Relaxed structures: Pd2Al3

In strained Pd2Al3, one Pd atom in 12 was replaced by Ag or Au. All runs used one cell of 30 atoms, in which the atoms and the lattice normal to the strained plane relaxed.

Ag substituting for Pd in Pd2Al3 (C2/m), under -1.5% of biaxial strain in the (11-20) plane, 1 in 12, relaxed in PBEsol (VASP):
30
Lattice="0 -7.1662 0 0 3.5831 -6.3961 10.1725 0 0" pbc="T T T"
Al 1.788 -2.371 -4.266
Pd 4.293 -2.388 -4.268
Al 6.894 -2.372 -4.264
Pd 9.373 -2.39 -4.264
Al 10.163 -0.002 -4.262
Pd 0.785 2.389 -4.264
Pd 5.865 2.377 -4.292
Al 8.363 2.37 -4.262
Al 3.261 -4.761 -4.196
Al 5.164 -0.019 -4.224
Al 5.164 -3.602 -2.172
Al 3.261 -1.178 -2.2
Al 1.788 -5.955 -2.13
Pd 4.293 -5.971 -2.128
Al 6.894 -5.955 -2.132
Al 10.163 -3.585 -2.134
Pd 0.785 -1.194 -2.133
Pd 5.865 -1.207 -2.104
Al 8.363 -1.213 -2.134
Pd 9.373 1.193 -2.132
Al 10.161 -7.165 0
Al 5.179 -7.126 0
Al 3.26 -4.872 0
Pd 0.784 -4.778 0
Al 8.361 -4.797 0
Pd 5.865 -4.739 0
Al 1.76 -2.37 0
Ag 4.269 -2.389 0
Al 6.926 -2.367 0
Pd 9.382 -2.391 0

Au substituting for Pd in Pd2Al3 (C2/m), under -1.5% of biaxial strain in the (11-20) plane, 1 in 12, relaxed in PBEsol (VASP):
30
Lattice="0 -7.1662 0 0 3.5831 -6.3946 10.1725 0 0" pbc="T T T"
Al 1.794 -2.371 -4.265
Pd 4.299 -2.389 -4.265
Al 6.898 -2.371 -4.264
Pd 9.378 -2.39 -4.263
Al 10.164 -0.002 -4.261
Pd 0.79 2.388 -4.264
Pd 5.877 2.382 -4.28
Al 8.369 2.37 -4.261
Al 3.266 -4.763 -4.2
Al 5.144 -0.015 -4.232
Al 5.144 -3.598 -2.163
Al 3.266 -1.18 -2.195
Al 1.794 -5.954 -2.13
Pd 4.299 -5.972 -2.129
Al 6.898 -5.954 -2.131
Al 10.164 -3.585 -2.134
Pd 0.79 -1.195 -2.131
Pd 5.877 -1.201 -2.115
Al 8.369 -1.213 -2.134
Pd 9.378 1.193 -2.132
Al 10.16 -7.164 0
Al 5.153 -7.134 0
Al 3.265 -4.869 0
Pd 0.789 -4.777 0
Pd 5.875 -4.752 0
Al 8.367 -4.797 0
Al 1.748 -2.37 0
Au 4.234 -2.39 0
Al 6.921 -2.368 0
Pd 9.378 -2.391 0
